Computed properties of Mo4Se5Te3 (Cm)

This crystal was derived from W4Se5Te3 (Cm; itself made from WSe2 by substitution) by replacing W by Mo.

Method
VASP relaxed the cell in PBE+D3(BJ), with PBE PAW potentials (Se, Mo_sv, Te), a 450 eV cutoff, Gaussian smearing of 0.1 eV.

Computing times, on virtual CPUs of a shared server
Method | k-points | One run
PBE+D3(BJ) (VASP) | 10×6×10 | 3.8 min on 8 CPUs
One run is the wall time to compute the 12-atom cell from scratch, at fixed geometry with those k-points, plus any analysis of its bands, orbitals and charges, which differs between methods.

Spin-orbit coupling is left out of the properties listed below, though the crystal holds Te.

Structure
The crystal is monoclinic (Cm). Its primitive cell in extended XYZ format, in Å:
12
Lattice="0 -3.3584 0 -5.7965 0 -0.0009 -2.6582 1.6792 -13.223" pbc="T T T"
Se -6.634 -1.679 -8.22
Se -1.828 0 -4.972
Se -4.73 -1.679 -1.707
Se -3.736 0 -8.19
Se -3.733 0 -11.499
Te -1.808 0 -1.438
Te -6.638 -1.679 -11.735
Te -4.713 -1.679 -5.219
Mo -0.86 -1.679 -3.343
Mo -7.618 0 -9.846
Mo -3.749 0 -3.324
Mo -4.682 -1.679 -9.849

Properties
Property | PBE+D3(BJ)
Band gap (eV) | 0.64
Formation energy (eV/atom) | −0.513
Volume per atom (Å³) | 21.45
Harmonic-mean hole mass (m_e) | 1.22

In PBE+D3(BJ) the gap is indirect; the valence edge is mainly Mo d; the conduction edge is mainly Mo d. Local-orbital optB88-vdW in the program CP2K disagrees on the volume per atom, giving 23.88 Å³.